Relaxed structures: GeGa2Te4

A uniaxial stress strained GeGa2Te4 along [0001]. Positive strain is tensile. Indices refer to the conventional cell of the ordered crystal (R-3m). The atoms and the rest of the lattice relaxed, so that the only stress is the imposed one.

GeGa2Te4 (R-3m), unstable to distortion according to a learned potential, relaxed in rev-vdW-DF2 (Quantum ESPRESSO):
{"group": "R-3m", "cell": {"a": 4.094, "c": 39.121}, "sites": [["Ga", "6c", 0, 0, 0.4266], ["Ge", "3a", 0, 0, 0], ["Te", "6c", 0, 0, 0.1289], ["Te", "6c", 0, 0, 0.2899]]}

GeGa2Te4 (R-3m), -1.5% uniaxial strain along [0001], relaxed in rev-vdW-DF2 (Quantum ESPRESSO):
{"group": "R-3m", "cell": {"a": 4.106, "c": 38.533}, "sites": [["Ga", "6c", 0, 0, 0.4273], ["Ge", "3a", 0, 0, 0], ["Te", "6c", 0, 0, 0.1301], ["Te", "6c", 0, 0, 0.2894]]}

GeGa2Te4 (R-3m), +1.5% uniaxial strain along [0001], relaxed in rev-vdW-DF2 (Quantum ESPRESSO):
{"group": "R-3m", "cell": {"a": 4.082, "c": 39.707}, "sites": [["Ga", "6c", 0, 0, 0.4259], ["Ge", "3a", 0, 0, 0], ["Te", "6c", 0, 0, 0.1277], ["Te", "6c", 0, 0, 0.2902]]}

GeGa2Te4 (R-3m), +3% uniaxial strain along [0001], relaxed in rev-vdW-DF2 (Quantum ESPRESSO):
{"group": "R-3m", "cell": {"a": 4.073, "c": 40.294}, "sites": [["Ga", "6c", 0, 0, 0.4252], ["Ge", "3a", 0, 0, 0], ["Te", "6c", 0, 0, 0.1266], ["Te", "6c", 0, 0, 0.2906]]}

GeGa2Te4 (R-3m), +3% uniaxial strain along [0001], other dimensions held, relaxed in rev-vdW-DF2 (Quantum ESPRESSO):
{"group": "R-3m", "cell": {"a": 4.094, "c": 40.294}, "sites": [["Ga", "6c", 0, 0, 0.4251], ["Ge", "3a", 0, 0, 0], ["Te", "6c", 0, 0, 0.1263], ["Te", "6c", 0, 0, 0.2908]]}
